Relaxed structures: Ta3AlC2

The amount of Cd in Ta3AlC2 was varied, by putting it in place of one Al atom in cells of 36 and 24 atoms. In each cell the atoms and the lattice relaxed.

Cd substituting for Al in Ta3AlC2 (P63/mmc), 16.7% Cd, relaxed in r2SCAN (VASP):
{"group": "P-62m", "cell": {"a": 5.368, "c": 19.306}, "sites": [["Al", "1b", 0, 0, 0.5], ["Al", "2c", "1/3", "2/3", 0], ["Al", "2d", "1/3", "2/3", 0.5], ["C", "6i", 0, 0.3332, 0.3199], ["C", "6i", 0, 0.6667, 0.1837], ["Cd", "1a", 0, 0, 0], ["Ta", "2e", 0, 0, 0.2512], ["Ta", "4h", "1/3", "2/3", 0.2516], ["Ta", "6i", 0, 0.3366, 0.1195], ["Ta", "6i", 0, 0.6668, 0.3852]]}

Cd substituting for Al in Ta3AlC2 (P63/mmc), 16.7% Cd, relaxed in PBEsol (VASP):
{"group": "P-62m", "cell": {"a": 5.347, "c": 19.197}, "sites": [["Al", "1b", 0, 0, 0.5], ["Al", "2c", "1/3", "2/3", 0], ["Al", "2d", "1/3", "2/3", 0.5], ["C", "6i", 0, 0.3332, 0.3199], ["C", "6i", 0, 0.6668, 0.1834], ["Cd", "1a", 0, 0, 0], ["Ta", "2e", 0, 0, 0.2513], ["Ta", "4h", "1/3", "2/3", 0.2515], ["Ta", "6i", 0, 0.336, 0.1197], ["Ta", "6i", 0, 0.6667, 0.3846]]}

Cd substituting for Al in Ta3AlC2 (P63/mmc), 16.7% Cd, relaxed in PBE (CP2K):
{"group": "P-62m", "cell": {"a": 5.373, "c": 19.329}, "sites": [["Al", "1a", 0, 0, 0], ["Al", "2c", "1/3", "2/3", 0], ["Al", "2d", "1/3", "2/3", 0.5], ["C", "6i", 0, 0.3332, 0.316], ["C", "6i", 0, 0.6668, 0.1802], ["Cd", "1b", 0, 0, 0.5], ["Ta", "2e", 0, 0, 0.2486], ["Ta", "4h", "1/3", "2/3", 0.2482], ["Ta", "6i", 0, 0.3332, 0.1154], ["Ta", "6i", 0, 0.6636, 0.3798]]}

Cd substituting for Al in Ta3AlC2 (P63/mmc), 25% Cd, relaxed in r2SCAN (VASP):
{"group": "P-6m2", "cell": {"a": 3.102, "c": 38.731}, "sites": [["Al", "1b", 0, 0, 0.5], ["Al", "2g", 0, 0, 0.2526], ["C", "2h", "1/3", "2/3", 0.1634], ["C", "2h", "1/3", "2/3", 0.3426], ["C", "2i", "2/3", "1/3", 0.095], ["C", "2i", "2/3", "1/3", 0.4102], ["Cd", "1a", 0, 0, 0], ["Ta", "2g", 0, 0, 0.1291], ["Ta", "2g", 0, 0, 0.3764], ["Ta", "2h", "1/3", "2/3", 0.0641], ["Ta", "2h", "1/3", "2/3", 0.4428], ["Ta", "2i", "2/3", "1/3", 0.1956], ["Ta", "2i", "2/3", "1/3", 0.31]]}

Cd substituting for Al in Ta3AlC2 (P63/mmc), 25% Cd, relaxed in PBEsol (VASP):
{"group": "P-6m2", "cell": {"a": 3.09, "c": 38.495}, "sites": [["Al", "1b", 0, 0, 0.5], ["Al", "2g", 0, 0, 0.2523], ["C", "2h", "1/3", "2/3", 0.163], ["C", "2h", "1/3", "2/3", 0.3423], ["C", "2i", "2/3", "1/3", 0.0944], ["C", "2i", "2/3", "1/3", 0.4101], ["Cd", "1a", 0, 0, 0], ["Ta", "2g", 0, 0, 0.1286], ["Ta", "2g", 0, 0, 0.3762], ["Ta", "2h", "1/3", "2/3", 0.0638], ["Ta", "2h", "1/3", "2/3", 0.4426], ["Ta", "2i", "2/3", "1/3", 0.195], ["Ta", "2i", "2/3", "1/3", 0.3099]]}

Cd substituting for Al in Ta3AlC2 (P63/mmc), 25% Cd, relaxed in PBE (CP2K):
{"group": "P-6m2", "cell": {"a": 3.105, "c": 38.798}, "sites": [["Al", "1b", 0, 0, 0.5], ["Al", "2g", 0, 0, 0.2528], ["C", "2h", "1/3", "2/3", 0.1635], ["C", "2h", "1/3", "2/3", 0.3428], ["C", "2i", "2/3", "1/3", 0.0953], ["C", "2i", "2/3", "1/3", 0.4101], ["Cd", "1a", 0, 0, 0], ["Ta", "2g", 0, 0, 0.1293], ["Ta", "2g", 0, 0, 0.3764], ["Ta", "2h", "1/3", "2/3", 0.0646], ["Ta", "2h", "1/3", "2/3", 0.4426], ["Ta", "2i", "2/3", "1/3", 0.1955], ["Ta", "2i", "2/3", "1/3", 0.3104]]}
